Computed properties of Co3PtCu3 (Imm2)

Co3PtCu3 was derived from Co3AgCu3 (Imm2; itself made from Cu by substitution) by replacing Ag by Pt.

Method
The geometry is from PBEsol (VASP, 500 eV cutoff) under symmetry constraints. Single-point runs followed with v2-sregTM (VASP). Values from the machine-learned potential PET-OMat-S follow a separate relaxation.

Computing times, on virtual CPUs of a shared Intel Xeon server
Method | k-points | One run
PBEsol (VASP) | 14×14×14 | not given
v2-sregTM (VASP) | 14×14×14 | not given
PET-OMat-S | n/a | under 1 s on 1 CPU
PBEsol+DMFT (w2dynamics) | 14×14×14 | 31 min on 16 CPUs
One run is the wall time to compute the 7-atom cell from scratch, at fixed geometry with those k-points, plus any analysis of its bands, orbitals and charges, which differs between methods. DMFT's k-points and times are for primitive cells, which can have fewer atoms, and one run covers its bands and all the iterations of its loop.

v2-sregTM is a simplified and regularised form of Tao and Mo's meta-GGA. The density of states is a broadened average over interpolated bands, and can be 20% or more from the value at the Fermi level itself. The spins were started parallel, and another order may lie lower.

Properties
Property | Method and value
Formation energy (eV/atom) | PBEsol gives 0.096, PET-OMat-S gives 0.081
Spin moment per atom (μB) | PBEsol gives 0.71, v2-sregTM gives 0.76
Volume per atom (Å³) | PBEsol gives 11.57, PET-OMat-S gives 12.07
Bulk modulus (GPa) | PET-OMat-S gives 174
Density of states at E_F (states/eV per atom) | PBEsol gives 1.00, v2-sregTM gives 0.78

It has no band gap in PBEsol, and the states at the Fermi level are mainly Co d. Dynamical mean-field theory (PBEsol+DMFT in w2dynamics; U = 7.3 eV and J = 0.88 eV on Co d) describes the paramagnet at 600 K. Such results depend on U and J. The paramagnet is a metal whose quasiparticles are damped, so its mass enhancement is rough. It has a mass enhancement of 3.2 and unscreened d moments of up to 1.3 μB.

Stability
At 0 K, PET-OMat-S finds no imaginary vibration in a supercell of 56 atoms. In PBEsol it is unstable against its elements.

Structure
data_Co3PtCu3
_symmetry_space_group_name_H-M 'Imm2'
_symmetry_Int_Tables_number 44
_cell_length_a 2.589
_cell_length_b 3.505
_cell_length_c 17.856
_cell_angle_alpha 90
_cell_angle_beta 90
_cell_angle_gamma 90
loop_
_atom_site_label
_atom_site_fract_x
_atom_site_fract_y
_atom_site_fract_z
Co1 0 0 0.0068
Co2 0 0 0.572
Co3 0 0 0.7078
Cu1 0 0 0.1418
Cu2 0 0 0.279
Cu3 0 0 0.4352
Pt1 0 0 0.8573